Orthorhombic Sr5Ni17Ge8 from first principles

The starting structure is that of Ca5Ni17Ge8 (Amm2), with Ca replaced by Sr.

Method
VASP relaxed the atoms and the lattice in PBE, with PBE PAW potentials (Ni_pv, Ge_d, Sr_sv), a 520 eV cutoff, Gaussian smearing of 0.1 eV and 7×3×3 k-points along the computed cell's own vectors. The spins are collinear and spin–orbit coupling is left out, so no moment has an orbital part. An atom's moment is the part within a sphere round it, so the atoms' moments needn't add up to the cell's.

Computing times, on virtual CPUs of a shared server
Method | k-points | Work | Runs | Total CPU time
PBE (VASP) | 7×3×3 | 1 cell of 30 atoms, relaxed | 3 | 10 h
A total includes any relaxation, mostly from another method's geometry, and further runs for band edges, spin states, other properties or references, whose cells and meshes can differ.

The PBE formation energy is against the pure elements, each relaxed by the same method, and has no fitted corrections. In a test on known compounds, such values lay typically 0.05 eV per atom from measured enthalpies, and over 0.18 in one case of ten. It doesn't show whether the crystal is stable against other compounds.

Structure
The crystal is orthorhombic (Amm2). Its 30-atom cell in POSCAR format:
Sr5Ni17Ge8
1.0
4.0538 0 0
0 12.7913 4.626
0 -12.7913 4.626
Ni Ge Sr
17 8 5
Direct
0 0.6169 0.9458
0 0.9458 0.6169
0 0.334 0.7304
0 0.7304 0.334
0 0.5451 0.7148
0 0.7148 0.5451
0.5 0.9816 0.1054
0.5 0.1054 0.9816
0.5 0.6853 0.9085
0.5 0.9085 0.6853
0.5 0.4909 0.9163
0.5 0.9163 0.4909
0.5 0.1636 0.5707
0.5 0.5707 0.1636
0.5 0.4255 0.5227
0.5 0.5227 0.4255
0 0.0684 0.0684
0 0.8386 0.0085
0 0.0085 0.8386
0 0.5319 0.0473
0 0.0473 0.5319
0.5 0.4111 0.6869
0.5 0.6869 0.4111
0 0.5111 0.5111
0.5 0.2349 0.2349
0 0.179 0.3896
0 0.3896 0.179
0.5 0.8291 0.2153
0.5 0.2153 0.8291
0.5 0.7745 0.7745

Spin moments in μB, in the same order of atoms:
PBE: 0.00 0.00 0.00 0.00 0.00 0.00 0.00 0.00 0.00 0.00 0.00 0.00 0.00 0.00 0.00 0.00 0.00 0.00 0.00 0.00 0.00 0.00 0.00 0.00 0.00 0.00 0.00 0.00 0.00 0.00

Results
Net spin moment of the 30-atom cell: PBE gives 0.00 μB
Formation energy: PBE gives −0.375 eV/atom
Volume: PBE gives 15.99 Å³ per atom

In PBE the state given has no atom with a moment of 0.1 μB or more, and no gap or one of under 0.1 eV. Its spins started with sizes of 1.5 μB on Ni. The crystal was relaxed from a start with parallel spins. No antiparallel start was tried, and one might keep its moments. The relaxation kept the symmetry of the atoms and their starting spins. Any distortions of under 0.02 Å were then averaged out.